Crystal record: Ba3PbW2O6F8 (P1)

This crystal was derived from Ba2WO3F4 (Cc) by replacing 25% of the Ba by Ca in an ordered pattern, then replacing Ca by Pb.

We optimised the atoms and lattice with plane-wave r2SCAN in VASP. We then ran the hybrid HSE06 (VASP) on the result. For comparison we relaxed it with PBEsol (VASP).

Computing times, on virtual CPUs of a shared Intel Xeon server
Method | k-points | One run
r2SCAN (VASP) | 3×3×4 | not given
r2SCAN (GPAW) | 3×3×4 | 28 min on 8 CPUs
PBEsol (VASP) | 3×3×4 | not given
mBJ (VASP) | 3×3×4 | not given
r2SCAN0 (VASP) | 2×2×2 | not given
HSE06 (VASP) | 2×2×2 | not given
One run is the wall time to compute the 20-atom cell from scratch, at fixed geometry with those k-points, plus any analysis of its bands, orbitals and charges, which differs between methods.

Spin-orbit coupling is left out of the properties listed below, though the crystal holds Pb and W.

The crystal is triclinic (P1). Its primitive cell in extended XYZ format, in Å:
20
Lattice="5.6736 -4.6647 -0.007 5.71 4.7129 -0.0181 -4.1889 -0.024 5.8041" pbc="T T T"
O 5.692 -0.773 1.038
O 3.522 0.896 3.956
O 1.596 1.756 2.262
O -0.446 -1.791 5.195
O 0.834 0.595 4.566
O 3.004 -0.584 1.707
F 4.082 -3.299 2.194
F 2.051 3.354 5.133
F -1.632 0.707 5.182
F 0.507 -0.802 2.268
F 9.264 -0.256 0.251
F 6.951 0.454 3.339
F 4.445 1.61 1.088
F 2.374 -1.557 4.013
Pb 1.43 -3.717 5.701
Ba 3.65 3.578 2.899
Ba 5.182 -1.658 3.845
Ba 7.364 1.684 0.999
W 2.067 0.304 3.159
W 4.192 -0.284 0.267

Property | Method and value
Band gap (eV) | r2SCAN gives 3.90, HSE06 gives 4.87, PBEsol gives 3.48
Formation energy (eV/atom) | r2SCAN gives −3.216, PBEsol gives −2.993
Volume per atom (Å³) | r2SCAN gives 15.46, PBEsol gives 15.17

In r2SCAN the gap is nearly direct; the valence edge is mainly F p, O p and Pb s; the conduction edge is mainly W d.

At 0 K, the machine-learned potential PET-OMat-S finds no imaginary vibration at the zone centre.